Relaxed structures: Sr3CrN3

In Sr3CrN3, one Cr atom in 4 was replaced by Co, Ni or In. All runs used one cell of 28 atoms, in which the atoms and the lattice relaxed.

Co substituting for Cr in Sr3CrN3 (P63/m), 1 in 4, spin-polarized, relaxed in PBE (VASP):
{"group": "P-6", "cell": {"a": 7.761, "c": 10.542}, "sites": [["Co", "1e", "2/3", "1/3", 0], ["Cr", "1f", "2/3", "1/3", 0.5], ["Cr", "2h", "1/3", "2/3", 0.2514], ["N", "3j", 0.4272, 0.3096, 0], ["N", "3k", 0.4356, 0.3148, 0.5], ["N", "6l", 0.1217, 0.4348, 0.251], ["Sr", "3j", 0.0796, 0.3627, 0], ["Sr", "3k", 0.0853, 0.358, 0.5], ["Sr", "6l", 0.3598, 0.2743, 0.2471]]}

Ni substituting for Cr in Sr3CrN3 (P63/m), 1 in 4, spin-polarized, relaxed in PBE (VASP):
{"group": "P-6", "cell": {"a": 7.758, "c": 10.552}, "sites": [["Cr", "1f", "2/3", "1/3", 0.5], ["Cr", "2h", "1/3", "2/3", 0.2549], ["N", "3j", 0.4109, 0.3053, 0], ["N", "3k", 0.4342, 0.3119, 0.5], ["N", "6l", 0.1229, 0.4337, 0.2526], ["Ni", "1e", "2/3", "1/3", 0], ["Sr", "3j", 0.0759, 0.3671, 0], ["Sr", "3k", 0.0853, 0.3597, 0.5], ["Sr", "6l", 0.3616, 0.2768, 0.2429]]}

In substituting for Cr in Sr3CrN3 (P63/m), 1 in 4, spin-polarized, relaxed in PBE (VASP):
{"group": "P-6", "cell": {"a": 7.881, "c": 10.54}, "sites": [["Cr", "1f", "2/3", "1/3", 0.5], ["Cr", "2h", "1/3", "2/3", 0.2548], ["In", "1e", "2/3", "1/3", 0], ["N", "3j", 0.3662, 0.2754, 0], ["N", "3k", 0.4393, 0.315, 0.5], ["N", "6l", 0.1248, 0.4381, 0.2522], ["Sr", "3j", 0.0909, 0.3664, 0], ["Sr", "3k", 0.0812, 0.3626, 0.5], ["Sr", "6l", 0.3553, 0.2749, 0.2498]]}
